Relaxed structures: La2CuN3

Biaxial strain was applied to La2CuN3 in the (100) plane. Positive strain is tensile. Indices refer to the conventional cell of the ordered crystal (Immm). The atoms and the rest of the lattice relaxed, so that the only stress is the imposed one.

La2CuN3 (Immm), -1.2% biaxial strain in the (100) plane, spin-polarized, relaxed in r2SCAN:
{"group": "Immm", "cell": {"a": 3.681, "b": 3.878, "c": 12.456}, "sites": [["Cu", "2a", 0, 0, 0], ["La", "4i", 0, 0, 0.3529], ["N", "2d", 0, 0.5, 0], ["N", "4i", 0, 0, 0.1582]]}

La2CuN3 (Immm), -1.2% biaxial strain in the (100) plane, spin-polarized, relaxed in PBEsol:
{"group": "Immm", "cell": {"a": 3.647, "b": 3.845, "c": 12.323}, "sites": [["Cu", "2a", 0, 0, 0], ["La", "4i", 0, 0, 0.3531], ["N", "2d", 0, 0.5, 0], ["N", "4i", 0, 0, 0.1589]]}

La2CuN3 (Immm), -1.2% biaxial strain in the (100) plane, spin-polarized, relaxed in HSE06:
{"group": "Immm", "cell": {"a": 3.65, "b": 3.864, "c": 12.448}, "sites": [["Cu", "2a", 0, 0, 0], ["La", "4i", 0, 0, 0.3527], ["N", "2d", 0, 0.5, 0], ["N", "4i", 0, 0, 0.1582]]}

La2CuN3 (Immm), +1.2% biaxial strain in the (100) plane, spin-polarized, relaxed in r2SCAN:
{"group": "Immm", "cell": {"a": 3.613, "b": 3.972, "c": 12.758}, "sites": [["Cu", "2a", 0, 0, 0], ["La", "4i", 0, 0, 0.3535], ["N", "2d", 0, 0.5, 0], ["N", "4i", 0, 0, 0.1564]]}

La2CuN3 (Immm), +1.2% biaxial strain in the (100) plane, spin-polarized, relaxed in PBEsol:
{"group": "Immm", "cell": {"a": 3.571, "b": 3.938, "c": 12.622}, "sites": [["Cu", "2a", 0, 0, 0], ["La", "4i", 0, 0, 0.3535], ["N", "2d", 0, 0.5, 0], ["N", "4i", 0, 0, 0.1571]]}

La2CuN3 (Immm), +1.2% biaxial strain in the (100) plane, spin-polarized, relaxed in HSE06:
{"group": "Immm", "cell": {"a": 3.591, "b": 3.958, "c": 12.751}, "sites": [["Cu", "2a", 0, 0, 0], ["La", "4i", 0, 0, 0.3529], ["N", "2d", 0, 0.5, 0], ["N", "4i", 0, 0, 0.1568]]}

La2CuN3 (Immm), +2.4% biaxial strain in the (100) plane, spin-polarized, relaxed in r2SCAN:
{"group": "Immm", "cell": {"a": 3.578, "b": 4.019, "c": 12.91}, "sites": [["Cu", "2a", 0, 0, 0], ["La", "4i", 0, 0, 0.3542], ["N", "2d", 0, 0.5, 0], ["N", "4i", 0, 0, 0.1553]]}

La2CuN3 (Immm), +2.4% biaxial strain in the (100) plane, spin-polarized, relaxed in PBEsol:
{"group": "Immm", "cell": {"a": 3.534, "b": 3.985, "c": 12.772}, "sites": [["Cu", "2a", 0, 0, 0], ["La", "4i", 0, 0, 0.3541], ["N", "2d", 0, 0.5, 0], ["N", "4i", 0, 0, 0.156]]}

La2CuN3 (Immm), +2.4% biaxial strain in the (100) plane, spin-polarized, relaxed in HSE06:
{"group": "Immm", "cell": {"a": 3.564, "b": 4.005, "c": 12.902}, "sites": [["Cu", "2a", 0, 0, 0], ["La", "4i", 0, 0, 0.3533], ["N", "2d", 0, 0.5, 0], ["N", "4i", 0, 0, 0.156]]}

La2CuN3 (Immm), +2.4% biaxial strain in the (100) plane, other dimensions held, spin-polarized, relaxed in r2SCAN:
{"group": "Immm", "cell": {"a": 3.647, "b": 4.019, "c": 12.91}, "sites": [["Cu", "2a", 0, 0, 0], ["La", "4i", 0, 0, 0.3538], ["N", "2d", 0, 0.5, 0], ["N", "4i", 0, 0, 0.1559]]}

La2CuN3 (Immm), +2.4% biaxial strain in the (100) plane, other dimensions held, spin-polarized, relaxed in PBEsol:
{"group": "Immm", "cell": {"a": 3.609, "b": 3.985, "c": 12.772}, "sites": [["Cu", "2a", 0, 0, 0], ["La", "4i", 0, 0, 0.3538], ["N", "2d", 0, 0.5, 0], ["N", "4i", 0, 0, 0.1565]]}

La2CuN3 (Immm), +2.4% biaxial strain in the (100) plane, other dimensions held, spin-polarized, relaxed in HSE06:
{"group": "Immm", "cell": {"a": 3.62, "b": 4.005, "c": 12.902}, "sites": [["Cu", "2a", 0, 0, 0], ["La", "4i", 0, 0, 0.3532], ["N", "2d", 0, 0.5, 0], ["N", "4i", 0, 0, 0.1563]]}
